Crystal record: Dy2Ni2P3 (Cmcm)

The starting structure is that of Li2La2Si3 (Cmcm), with La replaced by Dy, Li replaced by Ni, and Si replaced by P.

Method
VASP relaxed the atoms and the lattice in PBE, with PBE PAW potentials (P, Ni_pv, Dy_3), a 520 eV cutoff, Gaussian smearing of 0.1 eV and 7×4×7 k-points along the computed cell's own vectors. The spins are collinear and spin–orbit coupling is left out, so no moment has an orbital part. An atom's moment is the part within a sphere round it, so the atoms' moments needn't add up to the cell's.

Computing times, on virtual CPUs of a shared Intel Xeon server
Method | k-points | Work | Runs | Total CPU time
PBE (VASP) | 7×4×7 | 1 cell of 14 atoms, relaxed | 6 | 6.4 h
A total includes any relaxation, mostly from another method's geometry, and further runs for band edges, spin states, other properties or references, whose cells and meshes can differ.

The 4f electrons of Dy are frozen in the core, as in Dy³⁺, so no computed moment includes theirs. By Hund's rules the free ion has 10 μB, from spin and orbit together, and a crystal's field can lower that. The PBE formation energy is against the pure elements, each relaxed by the same method, and has no fitted corrections. In a test on known compounds, such values lay typically 0.05 eV per atom from measured enthalpies, and over 0.18 in one case of ten. It doesn't show whether the crystal is stable against other compounds.

Results
Property | Method and value
Net spin moment of the 14-atom cell, without the 4f electrons of Dy | PBE gives 0.00 μB
Formation energy | PBE gives −0.989 eV/atom
Volume | PBE gives 15.96 Å³ per atom

In PBE the state given has no atom with a moment of 0.1 μB or more, and no gap or one of under 0.1 eV. Its spins started with sizes of 1.5 μB on Ni. The crystal was first relaxed from a start with parallel spins, and two other patterns of signs were then tried at that geometry. Both ended with much the same moments as the first. An order that wasn't tried may lie lower. The relaxation kept the symmetry of the atoms and their starting spins. Any distortions of under 0.02 Å were then averaged out.

Structure
The crystal is orthorhombic, Cmcm (No. 63), with a = 3.897 Å, b = 16.718 Å, c = 6.858 Å. These and the sites are of the conventional cell, and the computed one has 14 atoms.

Element | Site | Position | Spin moment in PBE, without the 4f electrons of Dy (μB)
P | 8f | 0, 0.0660, 0.5393 | 0.00
P | 4c | 0, 0.7259, 1/4 | 0.00
Ni | 8f | 0, 0.1971, 0.0617 | 0.00
Dy | 4c | 0, 0.5554, 1/4 | 0.00
Dy | 4c | 0, 0.3514, 1/4 | 0.00